Zr3FeAl2C (Fd-3m)

The starting structure is that of Ti3NiAl2C (Fd-3m), with Ni replaced by Fe, and Ti replaced by Zr.

Method
VASP relaxed the atoms and the lattice in PBE, with PBE PAW potentials (C, Al, Fe_pv, Zr_sv), a 520 eV cutoff, Gaussian smearing of 0.1 eV and 4×4×4 k-points along the computed cell's own vectors. The spins are collinear and spin–orbit coupling is left out, so no moment has an orbital part. An atom's moment is the part within a sphere round it, so the atoms' moments needn't add up to the cell's. In a test, such moments on V to Ni lay typically 0.2 to 0.4 μB from measured ordered moments. In a test, a search of spin orders like the one below ended with antiparallel spins for three in four known antiferromagnets, and with parallel ones for seven in eight ferromagnets.

Computing times, on virtual CPUs of a shared server
Method | k-points | Work | Runs | Total CPU time
PBE (VASP) | 4×4×4 | 1 cell of 28 atoms, relaxed | 4 | 3.8 h
A total includes any relaxation, mostly from another method's geometry, and further runs for band edges, spin states, other properties or references, whose cells and meshes can differ.

The PBE formation energy is against the pure elements, each relaxed by the same method, and has no fitted corrections. In a test on known compounds, such values lay typically 0.05 eV per atom from measured enthalpies, and over 0.18 in one case of ten. It doesn't show whether the crystal is stable against other compounds.

Structure
The crystal is cubic (Fd-3m). Its 28-atom cell in JSON:
{"lattice_angstrom": [[0.0, 6.0776, 6.0776], [6.0776, 0.0, 6.0776], [6.0776, 6.0776, 0.0]], "species": ["C", "C", "C", "C", "Al", "Al", "Al", "Al", "Al", "Al", "Al", "Al", "Fe", "Fe", "Fe", "Fe", "Zr", "Zr", "Zr", "Zr", "Zr", "Zr", "Zr", "Zr", "Zr", "Zr", "Zr", "Zr"], "fractional": [[0.125, 0.625, 0.125], [0.125, 0.125, 0.625], [0.625, 0.125, 0.125], [0.125, 0.125, 0.125], [0.4208, 0.7376, 0.4208], [0.8292, 0.8292, 0.5124], [0.5124, 0.8292, 0.8292], [0.8292, 0.8292, 0.8292], [0.7376, 0.4208, 0.4208], [0.4208, 0.4208, 0.4208], [0.4208, 0.4208, 0.7376], [0.8292, 0.5124, 0.8292], [0.625, 0.125, 0.625], [0.625, 0.625, 0.125], [0.125, 0.625, 0.625], [0.625, 0.625, 0.625], [0.4484, 0.4484, 0.0516], [0.1984, 0.8016, 0.8016], [0.8016, 0.1984, 0.1984], [0.1984, 0.1984, 0.8016], [0.1984, 0.8016, 0.1984], [0.8016, 0.1984, 0.8016], [0.0516, 0.4484, 0.0516], [0.0516, 0.4484, 0.4484], [0.4484, 0.0516, 0.0516], [0.4484, 0.0516, 0.4484], [0.8016, 0.8016, 0.1984], [0.0516, 0.0516, 0.4484]]}

Spin moments in μB, in the same order of atoms:
PBE: −0.01 −0.01 −0.01 −0.01 −0.01 −0.01 −0.01 −0.01 −0.01 −0.01 −0.01 −0.01 1.29 1.29 1.29 1.29 −0.08 −0.08 −0.08 −0.08 −0.08 −0.08 −0.08 −0.08 −0.08 −0.08 −0.08 −0.08

Results
Property | Method and value
Net spin moment of the 28-atom cell | PBE gives 3.37 μB
Formation energy | PBE gives −0.587 eV/atom
Volume | PBE gives 16.04 Å³ per atom

In PBE the state given has parallel spins, and no gap or one of under 0.1 eV. Its spins started with sizes of 3 μB on Fe. The crystal was first relaxed from a start with parallel spins, and two other patterns of signs were then tried at that geometry. The first state is the one given. The nearest other had antiparallel spins that don't cancel, with a net moment of 1.76 μB for this cell, and lay 6 meV per atom of Fe above it. So small a difference leaves the true order open. The relaxation kept the symmetry of the atoms and their starting spins. Any distortions of under 0.02 Å were then averaged out.